Crystal record: Sn2Si3Ge3 (P21)

Sn2Si3Ge3 was modelled from SnGe3 (Pmn21; itself made from Ge by substitution) by making a 2 + 2 superlattice of Ge and Si (100) planes ({11-20} on the underlying hexagonal axes).

How was it computed?
The geometry is from PBE (VASP, 500 eV cutoff) under symmetry constraints. Values from the machine-learned potential SevenNet-l3i5 follow a separate relaxation.

Computing times, on virtual CPUs of a shared server
Method | k-points | One run
PBE (VASP) | 4×4×3 | 4 min on 4 CPUs
SevenNet-l3i5 | n/a | under 1 s on 1 CPU
One run is the wall time to compute the 16-atom cell from scratch, at fixed geometry with those k-points, plus any analysis of its bands, orbitals and charges, which differs between methods.

Where are the atoms?
{"space_group": "P21 (No. 4)", "abc_angstrom": [6.82, 7.158, 8.256], "angles": [90, 90.01, 90], "sites": [["Si", "2a", 0.2871, 0.6616, 0.1184], ["Ge", "2a", 0.7093, 0.1706, 0.3688], ["Si", "2a", 0.8252, 0.3231, 0.1188], ["Ge", "2a", 0.1818, 0.8214, 0.3684], ["Si", "2a", 0.174, 0.3499, 0.1205], ["Ge", "2a", 0.1835, 0.3401, 0.6287], ["Sn", "2a", 0.3256, 0.161, 0.8824], ["Sn", "2a", 0.3167, 0.1723, 0.3673]]}

What is known of its stability?
At 0 K, SevenNet-l3i5 finds no imaginary vibration in a supercell of 32 atoms. In PBE it is unstable against its elements.

What does the calculation predict?
Formation energy (eV/atom): PBE gives 0.089, SevenNet-l3i5 gives 0.074
Volume per atom (Å³): PBE gives 25.19, SevenNet-l3i5 gives 25.17
Bulk modulus (GPa): SevenNet-l3i5 gives 61

It has no band gap in PBE.